PtTe2O8 (C2/m)

PtTe2O8 was built from PtS2O8 (C2/m) by replacing S by Te.

How was it computed?
The geometry is from r2SCAN+rVV10 (VASP, 520 eV cutoff) under symmetry constraints. Single-point runs followed with the hybrid HSE06 (VASP). Values from rev-vdW-DF2 (VASP) follow a separate relaxation.

Computing times, on virtual CPUs of a shared Intel Xeon server
Method | k-points | One run
r2SCAN+rVV10 (VASP) | 5×5×6 | 4.9 min on 2 CPUs
rev-vdW-DF2 (VASP) | 5×5×6 | 2.9 min on 2 CPUs
LAK (VASP) | 5×5×6 | 4.8 min on 2 CPUs
TM (VASP) | 5×5×6 | 5.3 min on 1 CPU
RS-DDH (VASP) | 3×3×3 | 3.3 min on 12 CPUs
HSE06 (VASP) | 3×3×3 | 3.3 min on 12 CPUs
HSE06+BSE (VASP) | 5×5×7 | 20 min on 16 CPUs
One run is the wall time to compute the 11-atom cell from scratch, at fixed geometry with those k-points, plus any analysis of its bands, orbitals and charges, which differs between methods. One run of RS-DDH (VASP) leaves out the run for its permittivity. The time of a method with +BSE in its name includes its semilocal bands and screening, but not the run whose gap it borrows.

A machine-learned potential finds that this structure, once disturbed, distorts and gains at least 296 meV per atom. Spin-orbit coupling is left out of the properties listed below, though the crystal holds Pt and Te.

What does the calculation predict?
Band gap (eV): r2SCAN+rVV10 gives 1.61, HSE06 gives 2.97, rev-vdW-DF2 gives 0.93
Formation energy (eV/atom): r2SCAN+rVV10 gives −0.564, rev-vdW-DF2 gives −0.545
Volume per atom (Å³): r2SCAN+rVV10 gives 14.22, rev-vdW-DF2 gives 14.93
Harmonic-mean electron mass (m_e): r2SCAN+rVV10 gives 0.513

In r2SCAN+rVV10 the gap is indirect; the valence edge is mainly O p and Pt d. In Quantum ESPRESSO, rev-vdW-DF2 gives a volume per atom of 15.30 Å³ (while in VASP it gives 14.93 Å³). Excitons were added by the Bethe-Salpeter equation (HSE06+BSE, in VASP), on r2SCAN bands moved rigidly to the gap of HSE06. In tests, such excitons' binding energies lay 10 to 90% above those of published calculations. The ions are held still. In a polar crystal their screening weakens the real binding, at times severalfold if it is well under 1 eV. HSE06's gap is often 1 to 3 eV too narrow in a wide-gap crystal, and about 1 eV in a thin film, which puts the excitons too low by as much, and an index up to 15% too high. In HSE06+BSE, the lowest direct exciton's binding energy is 1.10 eV and the lowest bright exciton's energy is 2.65 eV. The binding energy counts from the smallest direct gap, and that exciton is dark or weak.

What is known of its stability?
At 0 K, r2SCAN+rVV10 finds it unstable against strain.

Where are the atoms?
data_PtTe2O8
_symmetry_space_group_name_H-M 'C2/m'
_symmetry_Int_Tables_number 12
_cell_length_a 10.133
_cell_length_b 6.303
_cell_length_c 5.072
_cell_angle_alpha 90
_cell_angle_beta 105
_cell_angle_gamma 90
loop_
_atom_site_label
_atom_site_fract_x
_atom_site_fract_y
_atom_site_fract_z
O1 0.169 0 0.308
O2 0.6091 0 0.2465
O3 0.3958 0.2953 0.1832
Te1 0.2101 0 0.6898
Pt1 0 0 0